Trigonal Sn5As3 from first principles

Sn5As3 was modelled from Sb (R-3m) by replacing 37.5% of the Sb by As in an ordered pattern, then replacing Sb by Sn.

Structure relaxed by PBE in the program VASP. Relaxed separately: the machine-learned potential PET-OMAD-S.

Computing times, on virtual CPUs of a shared server
Method | k-points | One run
PBE (VASP) | 7×7×7 | 2.3 min on 2 CPUs
r2SCAN+rVV10 (VASP) | 7×7×7 | 10 min on 1 CPU
PET-OMAD-S | n/a | under 1 s on 1 CPU
One run is the wall time to compute the 8-atom cell from scratch, at fixed geometry with those k-points, plus any analysis of its bands, orbitals and charges, which differs between methods.

A machine-learned potential finds that this structure, once disturbed, distorts and gains at least 11 meV per atom. The density of states is a broadened average over interpolated bands, and can be 20% or more from the value at the Fermi level itself.

Property | Method and value
Formation energy (eV/atom) | PBE gives 0.015, PET-OMAD-S gives −0.033
Volume per atom (Å³) | PBE gives 26.11, PET-OMAD-S gives 24.37
Density of states at E_F (states/eV per atom) | PBE gives 0.57

It has no band gap in PBE, and the states at the Fermi level are mainly Sn p and As p.

At 0 K, PET-OMAD-S finds a vibration that is very soft or unstable.

The crystal is trigonal, R3m (No. 160, hexagonal axes), with a = 8.320 Å, c = 10.455 Å. Its sites are Sn 3a (0, 0, 0.7329), 9b (0.1545, 0.3091, 0.0763), 3a (0, 0, 0.2703); As 9b (0.5011, 0.0021, 0.2559).